Computed properties of TiTaMoCo (Imm2)

TiTaMoCo was derived from TiNbMoCo (Imm2; itself made from TiMo3 by substitution) by replacing Nb by Ta.

Our DFT code relaxed the cell in r2SCAN, with our DFT code's soft PAW datasets, plane waves to 500 eV, Gaussian smearing of 0.1 eV. That geometry also served for vdW-DF-cx (VASP). A copy was also relaxed with PBEsol (our DFT code) and the machine-learned potential PET-OMat-S.

Computing times, on virtual CPUs of a shared AMD EPYC server
Method | k-points | One run
r2SCAN (our DFT code) | 13×13×13 | 2.1 min on 2 CPUs
PBEsol (our DFT code) | 13×13×13 | 2.9 min on 1 CPU
vdW-DF-cx (VASP) | 13×13×13 | not given
r2SCAN+rVV10 (our DFT code) | 13×13×13 | 1.8 min on 2 CPUs
PET-OMat-S | n/a | under 1 s on 1 CPU
PBEsol+DMFT (w2dynamics) | 12×12×12 | not given
One run is the wall time to compute the 4-atom cell from scratch, at fixed geometry with those k-points, plus any analysis of its bands, orbitals and charges, which differs between methods. DMFT's k-points and times are for primitive cells, which can have fewer atoms, and one run covers its bands and all the iterations of its loop.

r2SCAN tends to overstate a metal's moments. The density of states is a broadened average over interpolated bands, and can be 20% or more from the value at the Fermi level itself. The spins were started parallel, and another order may lie lower.

data_TiTaMoCo
_symmetry_space_group_name_H-M 'Imm2'
_symmetry_Int_Tables_number 44
_cell_length_a 3.158
_cell_length_b 4.337
_cell_length_c 8.948
_cell_angle_alpha 90
_cell_angle_beta 90
_cell_angle_gamma 90
loop_
_atom_site_label
_atom_site_fract_x
_atom_site_fract_y
_atom_site_fract_z
Ti1 0.5 0 0.494
Co1 0.5 0 0.0036
Ta1 0 0 0.7606
Mo1 0 0 0.2417

At 0 K, PBEsol finds no imaginary vibration at the zone centre.

Property | r2SCAN | PBEsol | PET-OMat-S | vdW-DF-cx
Formation energy (eV/atom) | −0.086 | −0.092 | −0.093 | n/a
Spin moment per atom (μB) | 0.35 | 0.09 | n/a | 0.23
Volume per atom (Å³) | 15.32 | 14.71 | 15.30 | n/a
Bulk modulus (GPa) | 185 | 204 | 180 | n/a
Density of states at E_F (states/eV per atom) | 0.84 | 1.11 | n/a | 1.12
Shear modulus (GPa) | 65 | 66 | 62 | n/a
Debye temperature from elasticity (K) | 335 | 338 | 328 | n/a

It has no band gap in r2SCAN, and the states at the Fermi level are mainly Ti d, Mo d and Ta d. The hybrid HSE06 in our DFT code has no result, as its electronic state failed the program's own checks. Dynamical mean-field theory (PBEsol+DMFT in w2dynamics; U = 7.3 eV and J = 0.88 eV on Co d; U = 3.2 eV and J = 0.53 eV on Mo d; U = 3.7 eV and J = 0.57 eV on Ti d) describes the paramagnet at 600 K. Such results depend on U and J. The paramagnet is a Fermi liquid. It has a mass enhancement of 1.5 and no large unscreened d moment.